Relaxed structures: RbAgO2

In RbAgO2, every Rb atom was replaced by Na, K or Cs. Each began in the structure of RbAgO2, and the atoms and the lattice relaxed within its symmetry.

RbAgO2 (C2/c), relaxed in r2SCAN (our DFT code):
{"group": "C2/c", "cell": {"a": 6.948, "b": 9.148, "c": 5.805, "beta": 108.21}, "sites": [["Ag", "4a", 0, 0, 0], ["O", "8f", 0.1988, 0.0468, 0.8244], ["Rb", "4e", 0, 0.3536, 0.75]]}

RbAgO2 (C2/c), relaxed in LDA (SIESTA):
{"group": "C2/c", "cell": {"a": 6.743, "b": 8.773, "c": 5.771, "beta": 108.27}, "sites": [["Ag", "4a", 0, 0, 0], ["O", "8f", 0.2035, 0.053, 0.8247], ["Rb", "4e", 0, 0.3551, 0.75]]}

NaAgO2 (C2/c), unstable to distortion according to a learned potential, relaxed in PBEsol (our DFT code):
{"group": "C2/c", "cell": {"a": 6.209, "b": 7.228, "c": 5.716, "beta": 110.09}, "sites": [["Ag", "4a", 0, 0, 0], ["Na", "4e", 0, 0.3779, 0.75], ["O", "8f", 0.2231, 0.0699, 0.8329]]}

NaAgO2 (C2/c), unstable to distortion according to a learned potential, relaxed in r2SCAN+D3(BJ) (our DFT code):
{"group": "C2/c", "cell": {"a": 6.176, "b": 6.931, "c": 5.731, "beta": 110.43}, "sites": [["Ag", "4a", 0, 0, 0], ["Na", "4e", 0, 0.3828, 0.75], ["O", "8f", 0.2256, 0.0728, 0.8343]]}

NaAgO2 (C2/c), unstable to distortion according to a learned potential, relaxed in LDA (SIESTA):
{"group": "C2/c", "cell": {"a": 6.114, "b": 6.779, "c": 5.722, "beta": 110.15}, "sites": [["Ag", "4a", 0, 0, 0], ["Na", "4e", 0, 0.3869, 0.75], ["O", "8f", 0.2255, 0.081, 0.8326]]}

KAgO2 (C2/c), relaxed in r2SCAN (our DFT code):
{"group": "C2/c", "cell": {"a": 6.751, "b": 8.515, "c": 5.793, "beta": 109.21}, "sites": [["Ag", "4a", 0, 0, 0], ["K", "4e", 0, 0.3599, 0.75], ["O", "8f", 0.2055, 0.052, 0.8288]]}

KAgO2 (C2/c), relaxed in r2SCAN+D3(BJ) (our DFT code):
{"group": "C2/c", "cell": {"a": 6.71, "b": 8.358, "c": 5.775, "beta": 109.02}, "sites": [["Ag", "4a", 0, 0, 0], ["K", "4e", 0, 0.3612, 0.75], ["O", "8f", 0.2063, 0.0541, 0.8281]]}

KAgO2 (C2/c), relaxed in LDA (SIESTA):
{"group": "C2/c", "cell": {"a": 6.571, "b": 8.168, "c": 5.757, "beta": 109.18}, "sites": [["Ag", "4a", 0, 0, 0], ["K", "4e", 0, 0.3624, 0.75], ["O", "8f", 0.2095, 0.0592, 0.8286]]}

CsAgO2 (C2/c), relaxed in PBEsol (our DFT code):
{"group": "C2/c", "cell": {"a": 7.089, "b": 9.773, "c": 5.82, "beta": 108.05}, "sites": [["Ag", "4a", 0, 0, 0], ["Cs", "4e", 0, 0.3487, 0.75], ["O", "8f", 0.1939, 0.0412, 0.8232]]}

CsAgO2 (C2/c), relaxed in r2SCAN+D3(BJ) (our DFT code):
{"group": "C2/c", "cell": {"a": 7.086, "b": 9.779, "c": 5.796, "beta": 106.66}, "sites": [["Ag", "4a", 0, 0, 0], ["Cs", "4e", 0, 0.3477, 0.75], ["O", "8f", 0.1937, 0.0432, 0.818]]}

CsAgO2 (C2/c), relaxed in LDA (SIESTA):
{"group": "C2/c", "cell": {"a": 6.921, "b": 9.402, "c": 5.792, "beta": 107.57}, "sites": [["Ag", "4a", 0, 0, 0], ["Cs", "4e", 0, 0.3492, 0.75], ["O", "8f", 0.198, 0.0471, 0.8216]]}

CsAgO2 (C2/c), held on the lattice of RbAgO2, relaxed in r2SCAN (our DFT code):
{"group": "C2/c", "cell": {"a": 6.95, "b": 9.145, "c": 5.808, "beta": 108.24}, "sites": [["Ag", "4a", 0, 0, 0], ["Cs", "4e", 0, 0.3486, 0.75], ["O", "8f", 0.1978, 0.0426, 0.8237]]}

CsAgO2 (C2/c), held on the lattice of RbAgO2, relaxed in PBEsol (our DFT code):
{"group": "C2/c", "cell": {"a": 6.892, "b": 9.139, "c": 5.79, "beta": 108.56}, "sites": [["Ag", "4a", 0, 0, 0], ["Cs", "4e", 0, 0.3488, 0.75], ["O", "8f", 0.1989, 0.0439, 0.8251]]}

CsAgO2 (C2/c), held on the lattice of RbAgO2, relaxed in r2SCAN+D3(BJ) (our DFT code):
{"group": "C2/c", "cell": {"a": 6.901, "b": 9.014, "c": 5.784, "beta": 107.91}, "sites": [["Ag", "4a", 0, 0, 0], ["Cs", "4e", 0, 0.3499, 0.75], ["O", "8f", 0.1985, 0.0447, 0.8225]]}

CsAgO2 (C2/c), held on the lattice of RbAgO2, relaxed in LDA (SIESTA):
{"group": "C2/c", "cell": {"a": 6.742, "b": 8.772, "c": 5.771, "beta": 108.27}, "sites": [["Ag", "4a", 0, 0, 0], ["Cs", "4e", 0, 0.3524, 0.75], ["O", "8f", 0.2023, 0.0504, 0.824]]}
